Crystal record: Ag2GeSn (P4/mmm)

This crystal was built from Ag2GaSn (P4/mmm) by replacing Ga by Ge.

Method
The geometry is from r2SCAN (our DFT code, 500 eV cutoff) under symmetry constraints. Values from PBEsol (our DFT code) follow a separate relaxation.

Computing times, on virtual CPUs of a shared Intel Xeon server
Method | k-points | One run
r2SCAN (our DFT code) | 8×8×9 | 49 s on 1 CPU
r2SCAN (VASP) | 8×8×9 | not given
PBEsol (our DFT code) | 8×8×9 | 41 s on 1 CPU
r2SCAN+SOC (our DFT code) | 8×8×9 | 1.7 min on 1 CPU
SCAN+rVV10 (VASP) | 8×8×9 | not given
HSE06 (our DFT code) | 7×7×7 | 82 s on 2 CPUs
HISS (our DFT code) | 7×7×7 | 82 s on 2 CPUs
One run is the wall time to compute the 4-atom cell from scratch, at fixed geometry with those k-points, plus any analysis of its bands, orbitals and charges, which differs between methods.

The plasma energy is the unscreened one, from the bands' slopes on the Fermi surface, which was sampled on a fine grid of its own, and not on the k-mesh. It is not the plasmon's energy, which is shifted by transitions between bands. Among metals that have been measured, Drude fits to optical data mostly come within 10% of such values for simple and noble metals. They are up to about 40% lower for transition metals and their compounds, and lower still for strongly correlated ones. The mean over directions is a root mean square. The product ρλ of resistivity and mean free path follows from the Fermi surface alone, which was sampled on a fine grid of its own, and not on the k-mesh. It assumes one mean free path λ for all electrons, and gives neither ρ nor λ by itself. The smaller it is, the less resistivity a thin film's or wire's surfaces add. As a guide to real films it is rough: among metals that have been measured, fits to resistivity against thickness match it for some, and are larger for most, at times tenfold. The mean over directions is a harmonic one.

Structure
The crystal is tetragonal (P4/mmm). Its primitive cell in POSCAR format:
Ag2GeSn
1.0
4.2864 0 0
0 4.2864 0
0 0 4.3067
Ge Ag Sn
1 2 1
Direct
0 0 0
0 0.5 0.5
0.5 0 0.5
0.5 0.5 0

Properties
Property | r2SCAN | PBEsol
Formation energy (eV/atom) | 0.230 | 0.100
Volume per atom (Å³) | 19.78 | 19.16
Drude plasma energy (mean over directions), in eV | 8.34 | 8.05
Resistivity times mean free path, ρλ (mean over directions), in 10⁻¹⁶ Ω m² | 9.28 | 9.36

It has no band gap in r2SCAN. It has none in HSE06 or HISS either.

Stability
At 0 K, PBEsol finds no imaginary vibration in a supercell of 108 atoms. In r2SCAN it is unstable against its elements.